Ir3PtSi4 (P4/mmm)

This crystal was built from Ir3PtAl4 (P4/mmm) by replacing Al by Si.

Our DFT code relaxed the cell in r2SCAN, with our DFT code's soft PAW datasets, plane waves to 500 eV, Gaussian smearing of 0.1 eV. That geometry also served for the hybrid HSE06 (our DFT code). A copy was also relaxed with PBEsol (our DFT code) and the machine-learned potential PET-OMAD-S.

Computing times, on virtual CPUs of a shared AMD EPYC server
Method | k-points | One run
r2SCAN (our DFT code) | 12×12×3 | 36 s on 1 CPU
r2SCAN (GPAW) | 12×12×3 | not given
PBEsol (our DFT code) | 12×12×3 | 31 s on 1 CPU
MS1 (VASP) | 12×12×3 | not given
HSE06 (our DFT code) | 10×10×3 | 38 s on 4 CPUs
PET-OMAD-S | n/a | under 1 s on 1 CPU
One run is the wall time to compute the 8-atom cell from scratch, at fixed geometry with those k-points, plus any analysis of its bands, orbitals and charges, which differs between methods.

A machine-learned potential finds that this structure, once disturbed, distorts and gains at least 288 meV per atom. HSE06 tends to make a metal's bands too wide and its moments too large, so a GGA is often nearer to measurement. The density of states is a broadened average over interpolated bands, and can be 20% or more from the value at the Fermi level itself.

The crystal is tetragonal (P4/mmm). Its primitive cell in extended XYZ format, in Å:
8
Lattice="2.8247 0 0 0 2.8247 0 0 0 13.4341" pbc="T T T"
Si 1.412 1.412 1.664
Si 1.412 1.412 11.77
Si 1.412 1.412 4.968
Si 1.412 1.412 8.466
Ir 0 0 0
Ir 0 0 3.313
Ir 0 0 10.121
Pt 0 0 6.717

Property | r2SCAN | HSE06 | PBEsol | PET-OMAD-S
Formation energy (eV/atom) | −0.239 | n/a | −0.349 | −0.371
Volume per atom (Å³) | 13.40 | n/a | 13.33 | 13.34
Bulk modulus (GPa) | n/a | n/a | n/a | 241
Density of states at E_F (states/eV per atom) | 0.51 | 0.38 | 0.54 | n/a
Highest phonon at Γ (cm⁻¹) | n/a | n/a | 436 | 429

It has no band gap in r2SCAN. It has none in HSE06 either.

At 0 K, PET-OMAD-S finds it unstable, with imaginary vibration in a supercell of 32 atoms (down to 81i cm⁻¹).